Relaxed structures: Zn3P2

A uniaxial stress strained Zn3P2 along [110]. Positive strain is tensile. The atoms and the rest of the lattice relaxed, so that the only stress is the imposed one.

Zn3P2 (P42/nmc), relaxed in PBE (VASP):
{"group": "P4_2/nmc", "origin": 2, "cell": {"a": 8.12, "c": 11.43}, "sites": [["P", "4c", 0.25, 0.75, 0.5044], ["P", "4d", 0.25, 0.25, 0.0039], ["P", "8f", 0.0044, 0.5044, 0.25], ["Zn", "8g", 0.0034, 0.75, 0.3989], ["Zn", "8g", 0.0327, 0.75, 0.856], ["Zn", "8g", 0.0332, 0.25, 0.8643]]}

Zn3P2 (P42/nmc), -1% uniaxial strain along [110], relaxed in PBE (VASP):
{"group": "Ccce", "origin": 2, "cell": {"a": 11.382, "b": 11.522, "c": 11.467}, "sites": [["P", "8e", 0.2448, 0.25, 0.25], ["P", "8f", 0, 0.0037, 0.25], ["P", "8g", 0, 0.25, 0.5045], ["P", "8h", 0.25, 0, 0.4961], ["Zn", "16i", 0.109, 0.1416, 0.8561], ["Zn", "16i", 0.123, 0.1264, 0.3987], ["Zn", "16i", 0.1415, 0.1083, 0.1356]]}

Zn3P2 (P42/nmc), -2% uniaxial strain along [110], relaxed in PBE (VASP):
{"group": "Ccce", "origin": 2, "cell": {"a": 11.267, "b": 11.561, "c": 11.504}, "sites": [["P", "8e", 0.244, 0.25, 0.25], ["P", "8f", 0, 0.0029, 0.25], ["P", "8g", 0, 0.25, 0.5045], ["P", "8h", 0.25, 0, 0.4961], ["Zn", "16i", 0.1093, 0.1419, 0.8563], ["Zn", "16i", 0.1226, 0.1261, 0.3983], ["Zn", "16i", 0.1414, 0.1082, 0.1354]]}

Zn3P2 (P42/nmc), -3% uniaxial strain along [110], relaxed in PBE (VASP):
{"group": "Ccce", "origin": 2, "cell": {"a": 11.152, "b": 11.603, "c": 11.544}, "sites": [["P", "8e", 0.2431, 0.25, 0.25], ["P", "8f", 0, 0.0021, 0.25], ["P", "8g", 0, 0.25, 0.5046], ["P", "8h", 0.25, 0, 0.4961], ["Zn", "16i", 0.1095, 0.1422, 0.8564], ["Zn", "16i", 0.1222, 0.1258, 0.3981], ["Zn", "16i", 0.1413, 0.108, 0.1353]]}

Zn3P2 (P42/nmc), -3% uniaxial strain along [110], other dimensions held, relaxed in PBE (VASP):
{"group": "Ccce", "origin": 2, "cell": {"a": 11.152, "b": 11.497, "c": 11.447}, "sites": [["P", "8e", 0.2446, 0.25, 0.25], ["P", "8f", 0, 0.0023, 0.25], ["P", "8g", 0, 0.25, 0.5039], ["P", "8h", 0.25, 0, 0.4958], ["Zn", "16i", 0.1098, 0.1412, 0.8575], ["Zn", "16i", 0.1226, 0.1261, 0.3967], ["Zn", "16i", 0.1409, 0.1088, 0.1347]]}
